Crystal record: K2N3I (P4/mbm)

This crystal was derived from Rb2N3I (P4/mbm) by replacing Rb by K.

Structure relaxed by HSE06 in the program VASP. Also run on that structure: the hybrid revM06 (VASP). Relaxed separately: r2SCAN (VASP) and the machine-learned potential SevenNet-l3i5.

Computing times, on virtual CPUs of a shared Intel Xeon server
Method | k-points | One run
HSE06 (VASP) | 3×3×2 | 6.2 min on 8 CPUs
r2SCAN (VASP) | 4×4×3 | 4.3 min on 1 CPU
revM06 (VASP) | 2×2×2 | 5.5 min on 2 CPUs
SevenNet-l3i5 | n/a | under 1 s on 1 CPU
One run is the wall time to compute the 12-atom cell from scratch, at fixed geometry with those k-points, plus any analysis of its bands, orbitals and charges, which differs between methods. Semilocal runs correct the energies, forces and stresses of HSE06 (VASP) for a coarse k-mesh, and a single run's time leaves them out.

Spin-orbit coupling is left out of the properties listed below, though the crystal holds I. The formation energy's elemental references include the I2 molecule. revM06 is a global hybrid meta-GGA of the Minnesota family, with many parameters that were fitted to molecules. revM06 typically makes a semiconductor's gap 1.3 eV too wide. The HSE06 k-mesh is coarse, which can put its gap about 0.05 eV off.

data_K2N3I
_symmetry_space_group_name_H-M 'P4/mbm'
_symmetry_Int_Tables_number 127
_cell_length_a 6.127
_cell_length_b 6.127
_cell_length_c 7.817
_cell_angle_alpha 90
_cell_angle_beta 90
_cell_angle_gamma 90
loop_
_atom_site_label
_atom_site_fract_x
_atom_site_fract_y
_atom_site_fract_z
N1 0 0.5 0.5
N2 0.3645 0.1355 0.5
K1 0 0 0.2659
I1 0 0.5 0

K has 4 I at 3.70 and 4 N at 3.00 Å.

At 0 K, PBEsol in the program VASP finds no imaginary vibration at the zone centre.

Band gap (eV): HSE06 gives 5.02, r2SCAN gives 4.58, revM06 gives 6.51
Formation energy (eV/atom): HSE06 gives −0.615, r2SCAN gives −0.757, SevenNet-l3i5 gives −0.672
Volume per atom (Å³): HSE06 gives 24.45, r2SCAN gives 23.65, SevenNet-l3i5 gives 25.00
Bulk modulus (GPa): SevenNet-l3i5 gives 17
Harmonic-mean electron mass (m_e): r2SCAN gives 0.727
Shear modulus (GPa): SevenNet-l3i5 gives 8
Debye temperature from elasticity (K): SevenNet-l3i5 gives 191
Highest TO phonon at Γ (cm⁻¹): r2SCAN gives 2195, SevenNet-l3i5 gives 2181

In HSE06 the gap is indirect; the conduction edge is mainly N p and K s.